Trigonal CaLa2Te3 from first principles

The starting structure is a calculated one from the Open Quantum Materials Database.

Structure relaxed by r2SCAN in our DFT code. Also run on that structure: the hybrid HSE06 (our DFT code). Relaxed separately: PBEsol (our DFT code) and the machine-learned potential PET-OMAD-S.

Computing times, on virtual CPUs of a shared AMD EPYC server
Method | k-points | One run
r2SCAN (our DFT code) | 9×9×3 | 39 s on 1 CPU
r2SCAN (VASP) | 9×9×3 | not given
PBEsol (our DFT code) | 9×9×3 | 25 s on 1 CPU
v2-sregTM (VASP) | 9×9×3 | not given
r2SCAN+SOC (our DFT code) | 9×9×3 | 56 s on 2 CPUs
HSE06 (our DFT code) | 9×9×3 | 66 s on 6 CPUs
PET-OMAD-S | n/a | under 1 s on 1 CPU
One run is the wall time to compute the 6-atom cell from scratch, at fixed geometry with those k-points, plus any analysis of its bands, orbitals and charges, which differs between methods.

HSE06 tends to make a metal's bands too wide and its moments too large, so a GGA is often nearer to measurement. The density of states is a broadened average over interpolated bands, and can be 20% or more from the value at the Fermi level itself.

The crystal is trigonal (P-3m1). Its primitive cell in POSCAR format:
CaLa2Te3
1.0
2.2809 -3.9506 0
2.2809 3.9506 0
0 0 11.2265
Ca Te La
1 3 2
Direct
0 0 0
0 0 0.5
0.6667 0.3333 0.8398
0.3333 0.6667 0.1602
0.6667 0.3333 0.3399
0.3333 0.6667 0.6601

Property | r2SCAN | HSE06 | PBEsol | PET-OMAD-S
Formation energy (eV/atom) | −1.855 | n/a | −1.610 | −1.481
Volume per atom (Å³) | 33.72 | n/a | 32.13 | 32.30
Bulk modulus (GPa) | n/a | n/a | 52 | 48
Density of states at E_F (states/eV per atom) | 0.45 | 0.34 | 0.49 | n/a
Shear modulus (GPa) | n/a | n/a | 25 | 16
Debye temperature from elasticity (K) | n/a | n/a | 212 | 173
Highest phonon at Γ (cm⁻¹) | n/a | n/a | 170 | 174

It has no band gap in r2SCAN. It has none in HSE06 either.

At 0 K, PBEsol finds no imaginary vibration at the zone centre.